Relaxed structures: PtZn3

One point defect at a time was put into PtZn3: Zn vacancy; Pt vacancy. The perfect cell has 32 atoms. Its lattice was held, and the atoms relaxed.

PtZn3 (Pm-3m), relaxed in r2SCAN (our DFT code):
{"group": "Pm-3m", "cell": {"a": 3.823}, "sites": [["Pt", "1a", 0, 0, 0], ["Zn", "3c", 0, 0.5, 0.5]]}

PtZn3 (Pm-3m), relaxed in PBEsol (our DFT code):
{"group": "Pm-3m", "cell": {"a": 3.806}, "sites": [["Pt", "1a", 0, 0, 0], ["Zn", "3c", 0, 0.5, 0.5]]}

PtZn3 (Pm-3m), relaxed in vdW-DF2 (VASP):
{"group": "Pm-3m", "cell": {"a": 4.016}, "sites": [["Pt", "1a", 0, 0, 0], ["Zn", "3c", 0, 0.5, 0.5]]}

PtZn3 (Pm-3m), relaxed in r2SCAN+D3(BJ) (our DFT code):
{"group": "Pm-3m", "cell": {"a": 3.799}, "sites": [["Pt", "1a", 0, 0, 0], ["Zn", "3c", 0, 0.5, 0.5]]}

A neutral Zn vacancy in PtZn3 (Pm-3m), 32-atom cell, relaxed in r2SCAN (our DFT code):
{"group": "P4/mmm", "cell": {"a": 7.646, "c": 7.646}, "sites": [["Pt", "4j", 0.2543, 0.2543, 0], ["Pt", "4k", 0.2483, 0.2483, 0.5], ["Zn", "1b", 0, 0, 0.5], ["Zn", "1c", 0.5, 0.5, 0], ["Zn", "1d", 0.5, 0.5, 0.5], ["Zn", "2e", 0, 0.5, 0.5], ["Zn", "2f", 0, 0.5, 0], ["Zn", "8s", 0, 0.2431, 0.2389], ["Zn", "8t", 0.248, 0.5, 0.2523]]}

A neutral Zn vacancy in PtZn3 (Pm-3m), 32-atom cell, relaxed in PBEsol (our DFT code):
{"group": "P4/mmm", "cell": {"a": 7.612, "c": 7.612}, "sites": [["Pt", "4j", 0.2545, 0.2545, 0], ["Pt", "4k", 0.248, 0.248, 0.5], ["Zn", "1b", 0, 0, 0.5], ["Zn", "1c", 0.5, 0.5, 0], ["Zn", "1d", 0.5, 0.5, 0.5], ["Zn", "2e", 0, 0.5, 0.5], ["Zn", "2f", 0, 0.5, 0], ["Zn", "8s", 0, 0.243, 0.2389], ["Zn", "8t", 0.2481, 0.5, 0.2525]]}

A neutral Zn vacancy in PtZn3 (Pm-3m), 32-atom cell, relaxed in vdW-DF2 (VASP):
{"group": "P4/mmm", "cell": {"a": 8.032, "c": 8.032}, "sites": [["Pt", "4j", 0.258, 0.258, 0], ["Pt", "4k", 0.2477, 0.2477, 0.5], ["Zn", "1b", 0, 0, 0.5], ["Zn", "1c", 0.5, 0.5, 0], ["Zn", "1d", 0.5, 0.5, 0.5], ["Zn", "2e", 0, 0.5, 0.5], ["Zn", "2f", 0, 0.5, 0], ["Zn", "8s", 0, 0.238, 0.2318], ["Zn", "8t", 0.2464, 0.5, 0.255]]}

A neutral Zn vacancy in PtZn3 (Pm-3m), 32-atom cell, relaxed in r2SCAN+D3(BJ) (our DFT code):
{"group": "P4/mmm", "cell": {"a": 7.598, "c": 7.598}, "sites": [["Pt", "4j", 0.2534, 0.2534, 0], ["Pt", "4k", 0.2484, 0.2484, 0.5], ["Zn", "1b", 0, 0, 0.5], ["Zn", "1c", 0.5, 0.5, 0], ["Zn", "1d", 0.5, 0.5, 0.5], ["Zn", "2e", 0, 0.5, 0.5], ["Zn", "2f", 0, 0.5, 0], ["Zn", "8s", 0, 0.2432, 0.2395], ["Zn", "8t", 0.2482, 0.5, 0.252]]}

A neutral Pt vacancy in PtZn3 (Pm-3m), 32-atom cell, relaxed in r2SCAN (our DFT code):
{"group": "Pm-3m", "cell": {"a": 7.646}, "sites": [["Pt", "1b", 0.5, 0.5, 0.5], ["Pt", "3c", 0, 0.5, 0.5], ["Pt", "3d", 0, 0, 0.5], ["Zn", "12i", 0, 0.2483, 0.2483], ["Zn", "12j", 0.2494, 0.2494, 0.5]]}

A neutral Pt vacancy in PtZn3 (Pm-3m), 32-atom cell, relaxed in PBEsol (our DFT code):
{"group": "Pm-3m", "cell": {"a": 7.612}, "sites": [["Pt", "1b", 0.5, 0.5, 0.5], ["Pt", "3c", 0, 0.5, 0.5], ["Pt", "3d", 0, 0, 0.5], ["Zn", "12i", 0, 0.2479, 0.2479], ["Zn", "12j", 0.2494, 0.2494, 0.5]]}

A neutral Pt vacancy in PtZn3 (Pm-3m), 32-atom cell, relaxed in vdW-DF2 (VASP):
{"group": "Pm-3m", "cell": {"a": 8.032}, "sites": [["Pt", "1b", 0.5, 0.5, 0.5], ["Pt", "3c", 0, 0.5, 0.5], ["Pt", "3d", 0, 0, 0.5], ["Zn", "12i", 0, 0.245, 0.245], ["Zn", "12j", 0.2485, 0.2485, 0.5]]}

A neutral Pt vacancy in PtZn3 (Pm-3m), 32-atom cell, relaxed in r2SCAN+D3(BJ) (our DFT code):
{"group": "Pm-3m", "cell": {"a": 7.598}, "sites": [["Pt", "1b", 0.5, 0.5, 0.5], ["Pt", "3c", 0, 0.5, 0.5], ["Pt", "3d", 0, 0, 0.5], ["Zn", "12i", 0, 0.2476, 0.2476], ["Zn", "12j", 0.2493, 0.2493, 0.5]]}
